Relaxed structures: SiO2

One point defect at a time was put into SiO2: O vacancy; O interstitial. The perfect cell has 24 atoms. Its lattice was held, and the atoms relaxed.

A neutral O vacancy in SiO2 (P41212), 24-atom cell, relaxed in PBE (VASP):
23
Lattice="-5.0916 5.0916 0 -5.0916 -5.0916 0 5.0916 0 7.1105" pbc="T T T"
Si -3.719 1.55 0.001
Si -3.738 -3.728 0.075
O -3.9 -2.18 0.548
O -4.157 2.957 0.69
O -3.847 0.398 1.137
O -4.162 -4.671 1.341
Si -3.837 -1.099 1.762
Si -4.164 3.991 1.963
O -2.412 -1.289 2.509
O -2.728 3.809 2.709
O -5.115 -1.279 2.766
Si -1.045 -1.445 3.381
Si -1.405 3.643 3.625
O -1.081 -2.96 4.01
O -1.509 2.16 4.272
O -1.168 -0.427 4.655
O -1.493 4.74 4.822
Si -1.142 -3.935 5.315
Si -1.171 1.025 5.38
O -4.742 1.117 5.943
O 0.343 1.263 5.899
O 2.871 1.626 6.456
O -2.223 1.057 6.636

A neutral O interstitial in SiO2 (P41212), 24-atom cell, relaxed in PBE (VASP):
25
Lattice="-5.0916 5.0916 0 -5.0916 -5.0916 0 5.0916 0 7.1105" pbc="T T T"
Si -3.603 1.406 0.083
O -3.881 -1.978 0.451
O -3.791 2.96 0.556
O -8.128 0.624 1.051
O -3.88 0.505 1.4
O 0.746 0.285 1.694
Si -4.113 -1.054 1.776
Si -4.143 3.739 1.944
O -5.669 -1.129 2.22
O -0.542 -1.718 2.453
O -3.123 -1.453 3.004
O -3.025 3.462 3.095
Si -1.448 3.529 3.513
Si -1.641 -1.63 3.647
O -0.893 2.049 3.898
O -1.574 -3.048 4.407
O -1.324 -0.431 4.708
O -1.245 4.548 4.77
Si -0.949 1.076 5.191
Si -1.105 -4.172 5.466
O -4.655 1.124 5.957
O 0.48 1.051 5.965
O -2.074 1.741 6.159
O 3.015 1.069 6.757
Si -3.484 1.668 6.939
